Computed properties of Au3In4Bi3 (P3m1)

The starting structure is that of Au3In2 (P-3m1), with 1/2 of the Au replaced by Bi in one ordered arrangement.

Method
Our DFT code relaxed the cell in r2SCAN, with our DFT code's soft PAW datasets, plane waves to 500 eV, Gaussian smearing of 0.1 eV. A copy was also relaxed with PBEsol (our DFT code) and the machine-learned potential PET-MAD-S 1.6.

Computing times, on virtual CPUs of a shared AMD EPYC server
Method | k-points | One run
r2SCAN (our DFT code) | 9×9×2 | 89 s on 1 CPU
r2SCAN (GPAW) | 9×9×2 | not given
PBEsol (our DFT code) | 9×9×2 | 56 s on 1 CPU
r2SCAN+SOC (our DFT code) | 9×9×2 | 1.8 min on 2 CPUs
HSE06 (our DFT code) | 9×9×2 | 71 s on 8 CPUs
HSE12 (our DFT code) | 9×9×2 | 3.3 min on 8 CPUs
PET-MAD-S 1.6 | n/a | under 1 s on 1 CPU
One run is the wall time to compute the 10-atom cell from scratch, at fixed geometry with those k-points, plus any analysis of its bands, orbitals and charges, which differs between methods.

The density of states is a broadened average over interpolated bands, and can be 20% or more from the value at the Fermi level itself.

Structure
data_Au3In4Bi3
_symmetry_space_group_name_H-M 'P3m1'
_symmetry_Int_Tables_number 156
_cell_length_a 4.492
_cell_length_b 4.492
_cell_length_c 15.457
_cell_angle_alpha 90
_cell_angle_beta 90
_cell_angle_gamma 120
loop_
_atom_site_label
_atom_site_fract_x
_atom_site_fract_y
_atom_site_fract_z
In1 0.3333 0.6667 0.2175
In2 0 0 0.3429
In3 0.3333 0.6667 0.6958
In4 0 0 0.8144
Au1 0.3333 0.6667 0.4003
Au2 0.3333 0.6667 0.8821
Au3 0.6667 0.3333 0.4793
Bi1 0 0 0.125
Bi2 0.6667 0.3333 0.9701
Bi3 0 0 0.5726

Properties
Formation energy (eV/atom): r2SCAN gives −0.063, PBEsol gives −0.042, PET-MAD-S 1.6 gives −0.071
Volume per atom (Å³): r2SCAN gives 27.01, PBEsol gives 26.23, PET-MAD-S 1.6 gives 26.85
Bulk modulus (GPa): PBEsol gives 59, PET-MAD-S 1.6 gives 54
Density of states at E_F (states/eV per atom): r2SCAN gives 0.37, PBEsol gives 0.38

It has no band gap in r2SCAN. It has none in HSE06 or HSE12 either. With 12×12×3 k-points in place of 9×9×2, r2SCAN gives a density of states at E_F of 0.41 states/eV per atom.

Stability
At 0 K, PBEsol finds no imaginary vibration at the zone centre.